Relaxed structures from a DFT study of La on Sn's site in SnO2 (P42/mnm)

They can include metastable forms and reference structures, such as a clean host or a free molecule. Learned potentials proposed many of the starting structures, and made any amorphous part.

A periodic cell (LaO48Sn23, net moment 1 μB), relaxed in DD-RSH-CAM:
72
Lattice="9.5187 0 0 0 9.5187 0 0 0 9.6027" pbc="T T T"
O 6.233 1.457 0.014
O 1.556 1.638 0.01
O 8.069 3.267 0.02
O 7.881 7.956 0.006
O 3.844 0.941 1.602
Sn 2.425 2.447 1.605
Sn 7.023 2.49 1.602
O 0.928 3.878 1.598
O 5.625 3.885 1.612
O 3.838 5.675 1.599
O 8.574 5.67 1.603
Sn 2.418 7.096 1.641
Sn 7.069 7.092 1.6
O 5.636 8.585 1.596
O 8.499 0.976 1.836
O 1.02 8.499 1.893
O 1.431 1.483 3.175
O 6.197 1.476 3.178
O 3.297 3.313 3.219
O 8.03 3.327 3.179
Sn 4.735 4.78 3.22
Sn 9.515 4.768 3.201
O 1.509 6.151 3.233
O 6.203 6.219 3.215
O 3.365 8.002 3.233
O 8.032 8.084 3.176
Sn 4.749 9.517 3.2
Sn 0.077 9.44 3.325
O 3.806 0.91 4.786
O 8.599 0.92 4.778
Sn 2.356 2.377 4.798
Sn 7.136 2.379 4.779
O 0.881 3.811 4.79
O 5.678 3.832 4.774
O 3.856 5.658 4.812
O 8.604 5.708 4.789
Sn 2.406 7.106 4.813
Sn 7.138 7.16 4.797
O 5.702 8.632 4.791
O 0.954 8.563 4.861
Sn 4.75 0.009 6.388
Sn 9.491 0.023 6.368
O 1.46 1.49 6.4
O 6.177 1.489 6.364
O 3.311 3.309 6.379
O 8.027 3.336 6.365
Sn 4.786 4.729 6.384
Sn 9.506 4.763 6.389
O 1.52 6.122 6.371
O 6.207 6.205 6.377
O 3.393 7.994 6.368
O 8.024 8.053 6.401
O 1.033 8.479 7.674
O 8.545 0.968 7.84
Sn 2.429 7.087 7.947
O 3.841 0.94 7.994
Sn 2.408 2.44 7.986
Sn 7.142 2.371 7.97
O 5.691 3.825 7.993
O 0.921 3.876 7.998
O 3.855 5.659 7.977
O 8.574 5.67 7.994
Sn 7.075 7.105 7.987
O 5.641 8.594 7.997
La 0.193 9.318 9.546
Sn 4.741 0.006 9.596
O 3.345 3.36 9.593
Sn 4.749 4.766 9.58
Sn 9.508 4.774 9.597
O 6.155 6.166 9.593
O 1.414 6.293 9.596
O 3.222 8.101 9.598

A periodic cell (LaO48Sn23, charge +1), relaxed in r2SCAN:
72
Lattice="9.5187 0 0 0 9.5187 0 0 0 9.6027" pbc="T T T"
O 3.178 3.167 0.015
Sn 0.025 4.746 0.001
O 1.422 6.278 0.014
O 8.025 7.759 -0.001
Sn 4.824 9.502 0.011
O 1.639 0.605 0.736
O 4.024 1.004 1.619
Sn 7.081 2.474 1.646
O 0.941 3.737 1.578
O 5.587 3.823 1.559
O 3.776 5.622 1.607
O 8.578 5.587 1.594
Sn 7.084 7.003 1.584
Sn 2.458 7.161 1.565
O 5.732 8.56 1.605
O 1.233 8.991 1.569
Sn 2.436 2.311 1.724
O 8.533 1.116 1.878
O 1.404 6.314 3.113
O 8.14 8.022 3.106
O 6.169 1.523 3.236
O 3.318 3.314 3.232
O 7.981 3.429 3.24
Sn 0.029 4.746 3.192
Sn 4.755 4.761 3.211
O 6.21 6.202 3.224
O 3.36 8.056 3.176
Sn 4.825 9.51 3.214
Sn 9.47 0.076 3.253
O 1.455 1.471 3.302
O 0.932 8.6 4.742
O 3.832 0.878 4.801
O 8.558 0.944 4.826
Sn 2.42 2.373 4.811
Sn 7.112 2.417 4.812
O 0.954 3.839 4.795
O 5.641 3.861 4.804
O 3.791 5.699 4.761
O 8.665 5.737 4.776
Sn 2.374 7.157 4.767
Sn 7.214 7.162 4.776
O 5.759 8.602 4.798
O 3.337 3.349 6.342
O 7.939 3.492 6.349
Sn 0.029 9.495 6.343
O 1.518 1.442 6.401
O 6.099 1.543 6.385
Sn 0.015 4.763 6.378
Sn 4.731 4.83 6.369
O 1.462 6.212 6.374
O 6.207 6.215 6.355
O 3.352 8.032 6.37
O 8.082 8.029 6.428
Sn 4.787 9.498 6.395
O 8.55 1.199 7.58
Sn 2.492 2.425 7.875
Sn 7.069 2.503 7.931
O 0.957 8.652 7.915
O 3.825 0.905 8.04
O 0.938 3.748 8.019
O 5.539 3.818 8.007
O 3.715 5.64 7.987
O 8.609 5.615 7.993
Sn 7.098 7.024 7.983
Sn 2.339 7.195 7.973
O 5.733 8.598 7.995
La 8.989 0.198 9.484
O 6.374 1.377 9.576
O 8.098 3.247 9.588
Sn 4.63 4.739 9.586
O 6.108 6.119 9.574
O 3.382 8.028 9.571

A periodic cell (LaO48Sn23, charge -1), relaxed in DD-RSH-CAM:
72
Lattice="9.5187 0 0 0 9.5187 0 0 0 9.6027" pbc="T T T"
Sn 4.758 0.008 0.004
O 6.242 1.452 0.003
O 1.603 1.632 0.004
O 8.072 3.281 0.003
O 3.364 3.361 0.004
Sn 4.777 4.746 0.003
Sn 9.515 4.766 0.004
O 6.164 6.158 0.004
O 1.433 6.269 0.003
O 7.891 7.922 0.003
O 3.253 8.091 0.004
La 0.068 9.454 0.006
O 3.858 0.94 1.61
Sn 2.429 2.441 1.616
Sn 7.133 2.389 1.633
O 5.684 3.838 1.621
O 0.939 3.877 1.608
O 3.85 5.674 1.611
O 8.585 5.666 1.611
Sn 2.411 7.112 1.644
Sn 7.084 7.095 1.616
O 5.646 8.584 1.609
O 8.533 0.99 1.822
O 1.016 8.507 1.879
Sn 4.759 0.005 3.211
O 1.479 1.491 3.2
O 6.165 1.499 3.23
O 3.315 3.317 3.224
O 8.024 3.359 3.23
Sn 0 4.764 3.212
Sn 4.764 4.759 3.215
O 1.511 6.15 3.236
O 6.207 6.208 3.223
O 3.374 8.012 3.236
O 8.032 8.044 3.201
Sn 9.516 0.007 3.252
O 3.82 0.91 4.805
O 8.586 0.938 4.804
Sn 2.37 2.375 4.805
Sn 7.13 2.394 4.805
O 0.903 3.821 4.805
O 5.676 3.848 4.805
O 3.853 5.672 4.805
O 8.614 5.704 4.805
Sn 2.389 7.135 4.804
Sn 7.149 7.154 4.805
O 0.928 8.595 4.804
O 5.702 8.62 4.805
Sn 4.759 0.004 6.398
Sn 9.516 0.008 6.355
O 1.479 1.492 6.41
O 6.165 1.498 6.379
O 3.314 3.317 6.386
O 8.025 3.358 6.38
Sn 0 4.763 6.397
Sn 4.764 4.759 6.395
O 1.511 6.15 6.374
O 6.207 6.209 6.386
O 3.373 8.012 6.374
O 8.032 8.044 6.41
O 1.015 8.509 7.731
O 8.533 0.99 7.787
O 3.858 0.939 7.999
Sn 2.43 2.441 7.994
Sn 7.133 2.39 7.976
O 5.685 3.838 7.989
O 0.938 3.877 8.002
O 3.85 5.675 7.999
O 8.585 5.665 7.999
Sn 2.411 7.113 7.966
Sn 7.083 7.094 7.995
O 5.646 8.584 8.002
